Relaxed structures: Ti5Co3

One point defect at a time was put into Ti5Co3: Co vacancy; O interstitial. The perfect cell has 32 atoms. Its lattice was held, and the atoms relaxed.

A neutral Co vacancy in Ti5Co3 (P63/mcm), 32-atom cell, relaxed in r2SCAN:
{"group": "Amm2", "cell": {"a": 9.933, "b": 12.507, "c": 7.221}, "sites": [["Co", "2b", 0.5, 0, 0.4025], ["Co", "4c", 0.2699, 0, 0.6018], ["Co", "4d", 0, 0.2075, 0.8069], ["Co", "4e", 0.5, 0.2018, 0.7922], ["Co", "8f", 0.2399, 0.2002, 0.2005], ["Ti", "2a", 0, 0, 0.7819], ["Ti", "2b", 0.5, 0, 0.7569], ["Ti", "4c", 0.2588, 0, 0.2327], ["Ti", "4d", 0, 0.1322, 0.1106], ["Ti", "4e", 0.5, 0.1203, 0.1221], ["Ti", "8f", 0.1228, 0.141, 0.5067], ["Ti", "8f", 0.2499, 0.1237, 0.8815], ["Ti", "8f", 0.3715, 0.1712, 0.492]]}

A neutral Co vacancy in Ti5Co3 (P63/mcm), 32-atom cell, relaxed in PBEsol:
{"group": "Amm2", "cell": {"a": 9.764, "b": 12.474, "c": 7.202}, "sites": [["Co", "2b", 0.5, 0, 0.4028], ["Co", "4c", 0.2693, 0, 0.6036], ["Co", "4d", 0, 0.207, 0.8046], ["Co", "4e", 0.5, 0.2011, 0.7936], ["Co", "8f", 0.2403, 0.2002, 0.2002], ["Ti", "2a", 0, 0, 0.7799], ["Ti", "2b", 0.5, 0, 0.7585], ["Ti", "4c", 0.2576, 0, 0.2334], ["Ti", "4d", 0, 0.1313, 0.111], ["Ti", "4e", 0.5, 0.1203, 0.1221], ["Ti", "8f", 0.1234, 0.1439, 0.5054], ["Ti", "8f", 0.2498, 0.1237, 0.881], ["Ti", "8f", 0.3716, 0.1707, 0.4931]]}

A neutral O interstitial in Ti5Co3 (P63/mcm), 32-atom cell, relaxed in r2SCAN:
{"group": "P-31m", "cell": {"a": 7.221, "c": 9.933}, "sites": [["Co", "6k", 0, 0.4044, 0.3754], ["Co", "6k", 0, 0.4116, 0.8742], ["O", "1a", 0, 0, 0], ["Ti", "2c", "1/3", "2/3", 0], ["Ti", "2d", "1/3", "2/3", 0.5], ["Ti", "4h", "1/3", "2/3", 0.2495], ["Ti", "6k", 0, 0.2399, 0.1246], ["Ti", "6k", 0, 0.2419, 0.6253]]}

A neutral O interstitial in Ti5Co3 (P63/mcm), 32-atom cell, relaxed in PBEsol:
{"group": "P-31m", "cell": {"a": 7.202, "c": 9.764}, "sites": [["Co", "6k", 0, 0.4029, 0.3751], ["Co", "6k", 0, 0.4097, 0.8743], ["O", "1a", 0, 0, 0], ["Ti", "2c", "1/3", "2/3", 0], ["Ti", "2d", "1/3", "2/3", 0.5], ["Ti", "4h", "1/3", "2/3", 0.2493], ["Ti", "6k", 0, 0.2397, 0.1248], ["Ti", "6k", 0, 0.2422, 0.6251]]}
